Cubic Sc3TaO from first principles

Sc3TaO was built from Sc3NbO (Pm-3m) by replacing Nb by Ta.

Structure relaxed by r2SCAN in our DFT code. Relaxed separately: PBEsol (our DFT code).

Computing times, on virtual CPUs of a shared AMD EPYC server
Method | k-points | One run
r2SCAN (our DFT code) | 9×9×9 | 19 s on 1 CPU
PBEsol (our DFT code) | 9×9×9 | 10 s on 1 CPU
SCAN+rVV10 (VASP) | 9×9×9 | not given
r2SCAN+D3(BJ) (our DFT code) | 9×9×9 | 13 s on 1 CPU
N12-SX (VASP) | 8×8×8 | not given
HSE06 (our DFT code) | 7×7×7 | 34 s on 2 CPUs
One run is the wall time to compute the 5-atom cell from scratch, at fixed geometry with those k-points, plus any analysis of its bands, orbitals and charges, which differs between methods. N12-SX (VASP) takes its exact exchange from every second k-point along each axis.

The plasma energy is the unscreened one, from the bands' slopes on the Fermi surface, which was sampled on a fine grid of its own, and not on the k-mesh. It is not the plasmon's energy, which is shifted by transitions between bands. Among metals that have been measured, Drude fits to optical data mostly come within 10% of such values for simple and noble metals. They are up to about 40% lower for transition metals and their compounds, and lower still for strongly correlated ones. Spin-orbit coupling can matter with Ta: in tests on metals with 5d elements, it lowered the plasma energy by 5% typically and 17% at most. The resistivity is only the part that phonons cause in a perfect, ordered crystal, by the Boltzmann equation with harmonic phonons and no thermal expansion. ABINIT's is scaled to our DFT code's PBEsol plasma energy. In tests, half of 74 compounds measured 1.1 to 2 times r2SCAN's value, or 1.2 to 2.1 times PBEsol's, in part from their defects. A quarter measured more, carbides often several times as much, and a few about a third less than was computed. Oxides are less sure: in IrO₂, both functionals give only about a quarter of a clean crystal's value. Spin-orbit coupling is left out, and can matter with Ta: in tests with Ta, W, Re, Ir and Pt, leaving it out put the resistivity 4 to 36% low. With a mean free path under about 3 nm a real metal's resistivity begins to saturate. That is left out, and may be why PBEsol puts titanium's and vanadium's about 25% high. Vanadium's is 60% high in r2SCAN, which makes its coupling too strong.

data_Sc3TaO
_symmetry_space_group_name_H-M 'Pm-3m'
_symmetry_Int_Tables_number 221
_cell_length_a 4.42
_cell_length_b 4.42
_cell_length_c 4.42
_cell_angle_alpha 90
_cell_angle_beta 90
_cell_angle_gamma 90
loop_
_atom_site_label
_atom_site_fract_x
_atom_site_fract_y
_atom_site_fract_z
O1 0.5 0.5 0.5
Sc1 0 0.5 0.5
Ta1 0 0 0

Method | Formation energy (eV/atom) | Volume per atom (Å³) | Resistivity from phonons at 300 K (mean over directions), in μΩ cm | Drude plasma energy (mean over directions), in eV
r2SCAN | −1.114 | 17.27 | 86.5 | 3.43
PBEsol | −1.086 | 16.70 | 58.9 | 3.61

It has no band gap in r2SCAN, and the states at the Fermi level are mainly Ta d and Sc d. It has none in N12-SX or HSE06 either. LDA in the program GPAW has no result, as it didn't converge within the allowed steps.

At 0 K, r2SCAN finds no imaginary vibration in a supercell of 135 atoms, though the machine-learned potential MACE-MPA-0 finds it unstable, with imaginary vibration in a supercell of 40 atoms (down to 62i cm⁻¹).